Crystal record: Pt3Ni7 (Amm2)

This crystal was built from Pt3Pd7 (Amm2) by replacing Pd by Ni.

How was it computed?
We optimised the atoms and lattice with plane-wave r2SCAN in VASP, keeping the symmetry. For comparison we relaxed it with PBEsol (VASP) and the machine-learned potential PET-OMat-S.

Computing times, on virtual CPUs of a shared Intel Xeon server
Method | k-points | One run
r2SCAN (VASP) | 8×8×8 | not given
PBEsol (VASP) | 8×8×8 | not given
PET-OMat-S | n/a | under 1 s on 1 CPU
PBEsol+DMFT (w2dynamics) | 10×10×10 | 33 min on 16 CPUs
One run is the wall time to compute the 10-atom cell from scratch, at fixed geometry with those k-points, plus any analysis of its bands, orbitals and charges, which differs between methods. DMFT's k-points and times are for primitive cells, which can have fewer atoms, and one run covers its bands and all the iterations of its loop.

r2SCAN tends to overstate a metal's moments. Bulk Pt3Ni7 was computed with parallel spins. At its relaxed geometry under PBEsol, one antiparallel start ends about 30 meV per magnetic atom higher, and no other order was tried. That test may not hold for r2SCAN, which finds much larger moments.

What does the calculation predict?
Formation energy (eV/atom): r2SCAN gives −0.072, PBEsol gives −0.046, PET-OMat-S gives −0.056
Spin moment per atom (μB): r2SCAN gives 0.67, PBEsol gives 0.56
Volume per atom (Å³): r2SCAN gives 12.14, PBEsol gives 11.90, PET-OMat-S gives 12.35
Bulk modulus (GPa): PET-OMat-S gives 208

It has no band gap in r2SCAN, and the states at the Fermi level are mainly Ni d. Dynamical mean-field theory (PBEsol+DMFT in w2dynamics; U = 8.5 eV and J = 0.93 eV on Ni d) describes the paramagnet at 600 K. Such results depend on U and J. The paramagnet is a Fermi liquid. It has a mass enhancement of 2.0 and no large unscreened d moment.

What is known of its stability?
At 0 K, PET-OMat-S finds no imaginary vibration in a supercell of 40 atoms.

Where are the atoms?
The crystal is orthorhombic (Amm2). Its primitive cell in fractional coordinates:
a, b, c = 3.643, 3.644, 9.329 Å; α, β, γ = 90°, 101.26°, 90°
Ni 0.0042 0 0.0085
Ni 0.7992 0 0.5983
Ni 0.5947 0 0.1894
Ni 0.4056 0 0.8112
Ni 0.6941 0.5 0.3882
Ni 0.5044 0.5 0.0089
Ni 0.0948 0.5 0.1896
Pt 0.192 0 0.384
Pt 0.9068 0.5 0.8137
Pt 0.2998 0.5 0.5995